Relaxed structures: Rb2VCl3F

A uniaxial stress strained Rb2VCl3F along [001]. Positive strain is tensile. Indices refer to the conventional cell of the ordered crystal (Immm). The atoms and the rest of the lattice relaxed, so that the only stress is the imposed one.

Rb2VCl3F (Immm), spin-polarized, not the ground state, relaxed in r2SCAN+D3(BJ):
{"group": "Immm", "cell": {"a": 4.191, "b": 5.028, "c": 16.39}, "sites": [["Cl", "2d", 0, 0.5, 0], ["Cl", "4i", 0, 0, 0.1539], ["F", "2b", 0, 0.5, 0.5], ["Rb", "4i", 0, 0, 0.3537], ["V", "2a", 0, 0, 0]]}

Rb2VCl3F (Immm), +0.8% uniaxial strain along [001], spin-polarized, not the ground state, relaxed in HSE06:
{"group": "Immm", "cell": {"a": 4.223, "b": 5.097, "c": 16.833}, "sites": [["Cl", "2d", 0, 0.5, 0], ["Cl", "4i", 0, 0, 0.1514], ["F", "2b", 0, 0.5, 0.5], ["Rb", "4i", 0, 0, 0.3543], ["V", "2a", 0, 0, 0]]}

Rb2VCl3F (Immm), +0.8% uniaxial strain along [001], spin-polarized, not the ground state, relaxed in PBEsol:
{"group": "Immm", "cell": {"a": 4.18, "b": 4.972, "c": 16.425}, "sites": [["Cl", "2d", 0, 0.5, 0], ["Cl", "4i", 0, 0, 0.1511], ["F", "2b", 0, 0.5, 0.5], ["Rb", "4i", 0, 0, 0.3549], ["V", "2a", 0, 0, 0]]}

Rb2VCl3F (Immm), +0.8% uniaxial strain along [001], spin-polarized, not the ground state, relaxed in r2SCAN:
{"group": "Immm", "cell": {"a": 4.208, "b": 5.06, "c": 16.668}, "sites": [["Cl", "2d", 0, 0.5, 0], ["Cl", "4i", 0, 0, 0.1523], ["F", "2b", 0, 0.5, 0.5], ["Rb", "4i", 0, 0, 0.3542], ["V", "2a", 0, 0, 0]]}

Rb2VCl3F (Immm), +0.8% uniaxial strain along [001], spin-polarized, not the ground state, relaxed in r2SCAN+D3(BJ):
{"group": "Immm", "cell": {"a": 4.185, "b": 5.028, "c": 16.519}, "sites": [["Cl", "2d", 0, 0.5, 0], ["Cl", "4i", 0, 0, 0.1532], ["F", "2b", 0, 0.5, 0.5], ["Rb", "4i", 0, 0, 0.3537], ["V", "2a", 0, 0, 0]]}

Rb2VCl3F (Immm), +1.6% uniaxial strain along [001], spin-polarized, not the ground state, relaxed in HSE06:
{"group": "Immm", "cell": {"a": 4.219, "b": 5.094, "c": 16.966}, "sites": [["Cl", "2d", 0, 0.5, 0], ["Cl", "4i", 0, 0, 0.1506], ["F", "2b", 0, 0.5, 0.5], ["Rb", "4i", 0, 0, 0.3547], ["V", "2a", 0, 0, 0]]}

Rb2VCl3F (Immm), +1.6% uniaxial strain along [001], spin-polarized, not the ground state, relaxed in PBEsol:
{"group": "Immm", "cell": {"a": 4.176, "b": 4.97, "c": 16.556}, "sites": [["Cl", "2d", 0, 0.5, 0], ["Cl", "4i", 0, 0, 0.1503], ["F", "2b", 0, 0.5, 0.5], ["Rb", "4i", 0, 0, 0.3553], ["V", "2a", 0, 0, 0]]}

Rb2VCl3F (Immm), +1.6% uniaxial strain along [001], spin-polarized, not the ground state, relaxed in r2SCAN:
{"group": "Immm", "cell": {"a": 4.203, "b": 5.058, "c": 16.8}, "sites": [["Cl", "2d", 0, 0.5, 0], ["Cl", "4i", 0, 0, 0.1515], ["F", "2b", 0, 0.5, 0.5], ["Rb", "4i", 0, 0, 0.3545], ["V", "2a", 0, 0, 0]]}

Rb2VCl3F (Immm), +1.6% uniaxial strain along [001], spin-polarized, not the ground state, relaxed in r2SCAN+D3(BJ):
{"group": "Immm", "cell": {"a": 4.179, "b": 5.026, "c": 16.65}, "sites": [["Cl", "2d", 0, 0.5, 0], ["Cl", "4i", 0, 0, 0.1526], ["F", "2b", 0, 0.5, 0.5], ["Rb", "4i", 0, 0, 0.3539], ["V", "2a", 0, 0, 0]]}

Rb2VCl3F (Immm), +2.4% uniaxial strain along [001], spin-polarized, not the ground state, relaxed in HSE06:
{"group": "Immm", "cell": {"a": 4.215, "b": 5.091, "c": 17.1}, "sites": [["Cl", "2d", 0, 0.5, 0], ["Cl", "4i", 0, 0, 0.1498], ["F", "2b", 0, 0.5, 0.5], ["Rb", "4i", 0, 0, 0.3552], ["V", "2a", 0, 0, 0]]}

Rb2VCl3F (Immm), +2.4% uniaxial strain along [001], spin-polarized, not the ground state, relaxed in PBEsol:
{"group": "Immm", "cell": {"a": 4.172, "b": 4.968, "c": 16.686}, "sites": [["Cl", "2d", 0, 0.5, 0], ["Cl", "4i", 0, 0, 0.1494], ["F", "2b", 0, 0.5, 0.5], ["Rb", "4i", 0, 0, 0.3558], ["V", "2a", 0, 0, 0]]}

Rb2VCl3F (Immm), +2.4% uniaxial strain along [001], spin-polarized, not the ground state, relaxed in r2SCAN:
{"group": "Immm", "cell": {"a": 4.199, "b": 5.057, "c": 16.932}, "sites": [["Cl", "2d", 0, 0.5, 0], ["Cl", "4i", 0, 0, 0.1508], ["F", "2b", 0, 0.5, 0.5], ["Rb", "4i", 0, 0, 0.3549], ["V", "2a", 0, 0, 0]]}

Rb2VCl3F (Immm), +2.4% uniaxial strain along [001], spin-polarized, not the ground state, relaxed in r2SCAN+D3(BJ):
{"group": "Immm", "cell": {"a": 4.175, "b": 5.025, "c": 16.781}, "sites": [["Cl", "2d", 0, 0.5, 0], ["Cl", "4i", 0, 0, 0.1518], ["F", "2b", 0, 0.5, 0.5], ["Rb", "4i", 0, 0, 0.3541], ["V", "2a", 0, 0, 0]]}

Rb2VCl3F (Immm), +2.4% uniaxial strain along [001], other dimensions held, spin-polarized, not the ground state, relaxed in HSE06:
{"group": "Immm", "cell": {"a": 4.228, "b": 5.1, "c": 17.1}, "sites": [["Cl", "2d", 0, 0.5, 0], ["Cl", "4i", 0, 0, 0.1497], ["F", "2b", 0, 0.5, 0.5], ["Rb", "4i", 0, 0, 0.3554], ["V", "2a", 0, 0, 0]]}

Rb2VCl3F (Immm), +2.4% uniaxial strain along [001], other dimensions held, spin-polarized, not the ground state, relaxed in PBEsol:
{"group": "Immm", "cell": {"a": 4.186, "b": 4.973, "c": 16.686}, "sites": [["Cl", "2d", 0, 0.5, 0], ["Cl", "4i", 0, 0, 0.1494], ["F", "2b", 0, 0.5, 0.5], ["Rb", "4i", 0, 0, 0.356], ["V", "2a", 0, 0, 0]]}

Rb2VCl3F (Immm), +2.4% uniaxial strain along [001], other dimensions held, spin-polarized, not the ground state, relaxed in r2SCAN:
{"group": "Immm", "cell": {"a": 4.214, "b": 5.062, "c": 16.932}, "sites": [["Cl", "2d", 0, 0.5, 0], ["Cl", "4i", 0, 0, 0.1507], ["F", "2b", 0, 0.5, 0.5], ["Rb", "4i", 0, 0, 0.3551], ["V", "2a", 0, 0, 0]]}

Rb2VCl3F (Immm), +2.4% uniaxial strain along [001], other dimensions held, spin-polarized, not the ground state, relaxed in r2SCAN+D3(BJ):
{"group": "Immm", "cell": {"a": 4.192, "b": 5.029, "c": 16.781}, "sites": [["Cl", "2d", 0, 0.5, 0], ["Cl", "4i", 0, 0, 0.1518], ["F", "2b", 0, 0.5, 0.5], ["Rb", "4i", 0, 0, 0.3543], ["V", "2a", 0, 0, 0]]}
